Relaxed structures: Ba2SrHf2O7

One point defect at a time was put into Ba2SrHf2O7: Ba vacancy; Hf vacancy; Sr-on-Hf antisite. The perfect cell has 24 atoms. Its lattice was held, and the atoms relaxed.

Ba2SrHf2O7 (I4/mmm), relaxed in r2SCAN:
{"group": "I4/mmm", "cell": {"a": 4.145, "c": 21.688}, "sites": [["Ba", "4e", 0, 0, 0.1856], ["Hf", "4e", 0, 0, 0.4048], ["O", "2b", 0, 0, 0.5], ["O", "4e", 0, 0, 0.3081], ["O", "8g", 0, 0.5, 0.093], ["Sr", "2a", 0, 0, 0]]}

Ba2SrHf2O7 (I4/mmm), relaxed in PBEsol:
{"group": "I4/mmm", "cell": {"a": 4.129, "c": 21.506}, "sites": [["Ba", "4e", 0, 0, 0.1855], ["Hf", "4e", 0, 0, 0.4042], ["O", "2b", 0, 0, 0.5], ["O", "4e", 0, 0, 0.3071], ["O", "8g", 0, 0.5, 0.0935], ["Sr", "2a", 0, 0, 0]]}

A neutral Ba vacancy in Ba2SrHf2O7 (I4/mmm), 24-atom cell, spin-polarized, relaxed in r2SCAN:
23
Lattice="-4.1455 4.1455 0 -4.1455 -4.1455 0 2.0727 2.0727 10.8442" pbc="T T T"
O -2.073 -2.073 0.018
O -2.073 2.073 0
Sr -4.145 0 0.056
Sr 0 0 0.164
O -4.146 -2.021 1.907
O -6.166 0 1.907
O -2.125 0 1.907
O -4.145 2.021 1.907
Hf -2.073 2.073 2.13
Hf -2.073 -2.073 2.162
Ba -4.145 0 4.036
O -2.073 -2.073 4.142
O -2.073 2.073 4.137
Ba -2.073 -2.073 6.74
O -4.145 0 6.687
Ba -2.073 2.073 6.747
O 0 0 6.791
Hf -4.145 0 8.782
O -2.076 0.006 8.847
Hf 0 0 8.811
O -4.14 2.069 8.847
O -0.006 2.076 8.847
O -2.069 4.14 8.847

A neutral Ba vacancy in Ba2SrHf2O7 (I4/mmm), 24-atom cell, spin-polarized, relaxed in PBEsol:
23
Lattice="-4.1293 4.1293 0 -4.1293 -4.1293 0 2.0646 2.0646 10.753" pbc="T T T"
O -2.065 -2.065 0.017
Sr -4.129 0 0.085
Sr 0 0 0.198
O -4.129 -2.011 1.887
O -6.14 0 1.887
O -2.118 0 1.887
O -4.13 2.011 1.887
Hf -2.065 2.065 2.143
Hf -2.065 -2.065 2.156
Ba -4.129 0 4.004
O -2.065 -2.065 4.132
O -2.065 2.065 4.13
O -4.129 0 6.606
Ba -2.065 -2.065 6.694
O 0 0 6.712
Ba -2.065 2.065 6.69
Hf -4.129 0 8.7
O -2.068 0.005 8.749
Hf 0 0 8.73
O -4.125 2.062 8.749
O -0.005 2.068 8.749
O -2.062 4.125 8.749
O -4.129 0 10.751

A neutral Hf vacancy in Ba2SrHf2O7 (I4/mmm), 24-atom cell, spin-polarized, relaxed in r2SCAN:
23
Lattice="-4.1455 4.1455 0 -4.1455 -4.1455 0 2.0727 2.0727 10.8442" pbc="T T T"
O -2.073 -2.073 0.024
O -2.073 2.073 0.036
O -4.141 -2.076 2.057
Hf -2.073 -2.073 2.081
O -6.222 0.005 2.057
O -2.069 -0.005 2.057
O -4.15 2.076 2.057
Hf -2.073 2.073 2.073
Ba 0 0 3.942
Ba -4.145 0 4.043
O -2.073 -2.073 4.135
O -2.073 2.073 4.178
O 0 0 6.406
O -4.145 0 6.709
Ba -2.073 2.073 6.942
Ba -2.073 -2.073 6.968
Hf -4.145 0 8.818
O -2.129 -0.004 8.858
O -4.15 2.016 8.858
O 0.004 2.129 8.858
O -2.016 4.15 8.858
Sr -2.073 -2.073 10.676
Sr -2.073 2.073 10.676

A neutral Hf vacancy in Ba2SrHf2O7 (I4/mmm), 24-atom cell, spin-polarized, relaxed in PBEsol:
23
Lattice="-4.1293 4.1293 0 -4.1293 -4.1293 0 2.0646 2.0646 10.753" pbc="T T T"
O -2.065 -2.065 0.026
O -2.065 2.065 0.032
Hf -2.065 -2.065 2.046
O -4.129 -2.064 2.058
O -6.193 0 2.058
O -2.066 0 2.058
O -4.129 2.064 2.058
Hf -2.065 2.065 2.078
Ba -4.129 0 4.001
Ba 0 0 3.953
O -2.065 -2.065 4.136
O -2.065 2.065 4.164
O 0 0 6.331
O -4.129 0 6.627
Ba -2.065 -2.065 6.889
Ba -2.065 2.065 6.884
Hf -4.129 0 8.71
O -2.115 -0.002 8.797
O -4.132 2.014 8.797
O 0.002 2.115 8.797
O -2.014 4.132 8.797
Sr -2.065 -2.065 10.524
Sr -2.065 2.065 10.52

A neutral Sr-on-Hf antisite in Ba2SrHf2O7 (I4/mmm), 24-atom cell, spin-polarized, relaxed in r2SCAN:
24
Lattice="-4.1455 4.1455 0 -4.1455 -4.1455 0 2.0727 2.0727 10.8442" pbc="T T T"
O -2.073 2.073 0.044
O -2.073 -2.073 0.112
O -4.147 -2.067 2.07
Hf -2.073 -2.073 2.09
O -6.213 -0.001 2.07
O -2.078 0.001 2.07
O -4.144 2.067 2.07
Hf -2.073 2.073 2.078
Ba 0 0 3.92
Ba -4.145 0 4.022
O -2.073 -2.073 4.194
O -2.073 2.073 4.189
O 0 0 6.347
O -4.145 0 6.659
Ba -2.073 -2.073 6.799
Ba -2.073 2.073 6.777
Sr 0 0 8.667
Hf -4.145 0 8.776
O -2.181 -0.009 8.898
O -4.154 1.965 8.898
O 0.009 2.181 8.898
O -1.965 4.154 8.898
Sr -2.073 -2.073 10.779
Sr -2.073 2.073 10.807

A neutral Sr-on-Hf antisite in Ba2SrHf2O7 (I4/mmm), 24-atom cell, spin-polarized, relaxed in PBEsol:
24
Lattice="-4.1293 4.1293 0 -4.1293 -4.1293 0 2.0646 2.0646 10.753" pbc="T T T"
O -2.065 2.065 0.045
O -2.065 -2.065 0.103
O -4.131 -2.057 2.071
Hf -2.065 -2.065 2.071
O -6.186 -0.002 2.071
O -2.072 0.002 2.071
O -4.127 2.057 2.071
Hf -2.065 2.065 2.069
Ba 0 0 3.88
Ba -4.129 0 3.969
O -2.065 -2.065 4.179
O -2.065 2.065 4.176
O 0 0 6.264
O -4.129 0 6.582
Ba -2.065 -2.065 6.726
Ba -2.065 2.065 6.712
Sr 0 0 8.559
Hf -4.129 0 8.672
O -2.167 -0.006 8.859
O -4.135 1.962 8.859
O 0.006 2.167 8.859
O -1.962 4.135 8.859
Sr -2.065 -2.065 10.643
Sr -2.065 2.065 10.665
